GeSeS (Ima2)

GeSeS was modelled from SiSe2 (Ibam) by replacing Si by Ge, then replacing 50% of the Se by S in an ordered pattern.

Method
Structure relaxed by PBE+D3(BJ) in the program VASP. Also run on that structure: the hybrid B3LYP (VASP) and LDA (Quantum ESPRESSO).

Computing times, on virtual CPUs of a shared server
Method | k-points | One run
PBE+D3(BJ) (VASP) | 6×6×6 | not given
LDA (Quantum ESPRESSO) | 6×6×6 | 2 min on 2 CPUs
B3LYP (VASP) | 3×3×3 | not given
One run is the wall time to compute the 6-atom cell from scratch, at fixed geometry with those k-points, plus any analysis of its bands, orbitals and charges, which differs between methods.

The B3LYP k-mesh misses a band edge, which was reached by a step of 0.40 eV along the PBE+D3(BJ) bands. The formation energy's elemental references include the S8 molecule. In PBE+D3(BJ), the valence edge lies off the points of symmetry and was only roughly located, which at times puts the hole mass 10% or more off.

Structure
The crystal is orthorhombic (Ima2). Its primitive cell in extended XYZ format, in Å:
6
Lattice="-2.9419 4.5694 2.9974 2.9419 -4.5694 2.9974 2.9419 4.5694 -2.9974" pbc="T T T"
Ge 2.942 0.013 1.499
Ge 0 4.582 1.499
S 1.727 1.179 0
S 1.215 5.748 0
Se 1.404 3.377 2.997
Se 1.538 -1.192 2.997

Ge has 2 S at 2.25 and 2 Se at 2.38 Å.

Properties
Property | Method and value
Band gap (eV) | PBE+D3(BJ) gives 1.12, B3LYP gives 2.48, LDA gives 0.94
Formation energy (eV/atom) | PBE+D3(BJ) gives −0.276
Volume per atom (Å³) | PBE+D3(BJ) gives 26.86
Harmonic-mean electron mass (m_e) | PBE+D3(BJ) gives 0.499, LDA gives 0.488
Harmonic-mean hole mass (m_e) | PBE+D3(BJ) gives 1.78

In PBE+D3(BJ) the gap is indirect; the valence edge is mainly Se p and S p; the conduction edge is mainly Ge s, Se p and S p.

Stability
Its PBE+D3(BJ) energy of mixing from GeSe2 and GeS2 in the Ibam structure is +4 meV/atom.